Relaxed structures: MnAl2O4

One point defect at a time was put into MnAl2O4: O vacancy; Al vacancy; Mn vacancy. The perfect cell has 56 atoms. Its lattice was held, and the atoms relaxed.

A neutral O vacancy in MnAl2O4 (Fd-3m), 56-atom cell, spin-polarized, relaxed in r2SCAN:
{"group": "R3m", "cell": {"a": 11.581, "c": 14.184}, "sites": [["Al", "3a", 0, 0, 0.6228], ["Al", "9b", 0.0014, 0.5007, 0.6249], ["Al", "9b", 0.0836, 0.1671, 0.7901], ["Al", "9b", 0.1697, 0.0849, 0.4566], ["Al", "18c", 0.0862, 0.4192, 0.7927], ["Mn", "3a", 0, 0, 0.2735], ["Mn", "3a", 0, 0, 0.998], ["Mn", "9b", 0.0007, 0.5003, 0.2496], ["Mn", "9b", 0.0041, 0.5021, 0.0008], ["O", "3a", 0, 0, 0.8564], ["O", "9b", 0.0001, 0.5001, 0.8593], ["O", "9b", 0.072, 0.144, 0.5314], ["O", "9b", 0.0933, 0.1866, 0.0474], ["O", "9b", 0.1455, 0.0728, 0.7111], ["O", "9b", 0.1675, 0.3349, 0.7247], ["O", "9b", 0.1845, 0.0922, 0.2055], ["O", "18c", 0.0218, 0.2609, 0.8691], ["O", "18c", 0.092, 0.4021, 0.0472]]}

A neutral O vacancy in MnAl2O4 (Fd-3m), 56-atom cell, spin-polarized, relaxed in PBE:
{"group": "R3m", "cell": {"a": 11.681, "c": 14.307}, "sites": [["Al", "3a", 0, 0, 0.6228], ["Al", "9b", 0.0014, 0.5007, 0.6249], ["Al", "9b", 0.0836, 0.1671, 0.7899], ["Al", "9b", 0.1696, 0.0848, 0.4566], ["Al", "18c", 0.0862, 0.4192, 0.7928], ["Mn", "3a", 0, 0, 0.2734], ["Mn", "3a", 0, 0, 0.9977], ["Mn", "9b", 0.0004, 0.5002, 0.2495], ["Mn", "9b", 0.0049, 0.5024, 0.0008], ["O", "3a", 0, 0, 0.8565], ["O", "9b", 0.0002, 0.5001, 0.8596], ["O", "9b", 0.0722, 0.1444, 0.5316], ["O", "9b", 0.093, 0.1861, 0.0474], ["O", "9b", 0.1461, 0.0731, 0.711], ["O", "9b", 0.1675, 0.335, 0.7244], ["O", "9b", 0.1842, 0.0921, 0.2057], ["O", "18c", 0.0215, 0.2607, 0.8692], ["O", "18c", 0.0918, 0.4022, 0.0471]]}

A neutral Al vacancy in MnAl2O4 (Fd-3m), 56-atom cell, spin-polarized, relaxed in r2SCAN:
{"group": "R3m", "cell": {"a": 11.581, "c": 14.184}, "sites": [["Al", "9b", 0.0818, 0.1635, 0.5415], ["Al", "9b", 0.1636, 0.0818, 0.2085], ["Al", "9b", 0.1667, 0.3333, 0.7083], ["Al", "18c", 0, 0.2501, 0.875], ["Mn", "3a", 0, 0, 0.7522], ["Mn", "3a", 0, 0, 0.9978], ["Mn", "9b", 0.0058, 0.5029, 0.9991], ["Mn", "9b", 0.1696, 0.3391, 0.0842], ["O", "3a", 0, 0, 0.1369], ["O", "3a", 0, 0, 0.6131], ["O", "9b", 0.0011, 0.5005, 0.6103], ["O", "9b", 0.0812, 0.1623, 0.27], ["O", "9b", 0.094, 0.188, 0.7981], ["O", "9b", 0.1623, 0.0812, 0.48], ["O", "9b", 0.1672, 0.3344, 0.4731], ["O", "9b", 0.188, 0.094, 0.9519], ["O", "18c", 0.0212, 0.2631, 0.6223], ["O", "18c", 0.0914, 0.4035, 0.7943]]}

A neutral Al vacancy in MnAl2O4 (Fd-3m), 56-atom cell, spin-polarized, relaxed in PBE:
{"group": "R-3m", "cell": {"a": 11.681, "c": 14.307}, "sites": [["Al", "9e", 0, 0.5, 0], ["Al", "18g", 0, 0.2502, 0.5], ["Al", "18h", 0.0818, 0.1637, 0.1663], ["Mn", "6c", 0, 0, 0.3769], ["Mn", "18h", 0.0063, 0.5031, 0.6241], ["O", "6c", 0, 0, 0.2386], ["O", "18h", 0.0012, 0.5006, 0.2356], ["O", "18h", 0.0813, 0.1627, 0.895], ["O", "18h", 0.0936, 0.1872, 0.4229], ["O", "36i", 0.021, 0.2631, 0.2474]]}

A neutral Mn vacancy in MnAl2O4 (Fd-3m), 56-atom cell, spin-polarized, relaxed in r2SCAN:
{"group": "P-43m", "cell": {"a": 8.189}, "sites": [["Al", "4e", 0.3757, 0.3757, 0.3757], ["Al", "12i", 0.124, 0.124, 0.3691], ["Mn", "3c", 0, 0.5, 0.5], ["Mn", "4e", 0.2469, 0.2469, 0.7531], ["O", "4e", 0.1458, 0.1458, 0.1458], ["O", "4e", 0.3901, 0.3901, 0.6099], ["O", "12i", 0.1102, 0.1102, 0.6071], ["O", "12i", 0.1425, 0.3632, 0.3632]]}

A neutral Mn vacancy in MnAl2O4 (Fd-3m), 56-atom cell, spin-polarized, relaxed in PBE:
{"group": "P-43m", "cell": {"a": 8.26}, "sites": [["Al", "4e", 0.3756, 0.3756, 0.3756], ["Al", "12i", 0.1241, 0.1241, 0.3693], ["Mn", "3c", 0, 0.5, 0.5], ["Mn", "4e", 0.2477, 0.2477, 0.7523], ["O", "4e", 0.1463, 0.1463, 0.1463], ["O", "4e", 0.39, 0.39, 0.61], ["O", "12i", 0.1105, 0.1105, 0.6077], ["O", "12i", 0.1423, 0.364, 0.364]]}
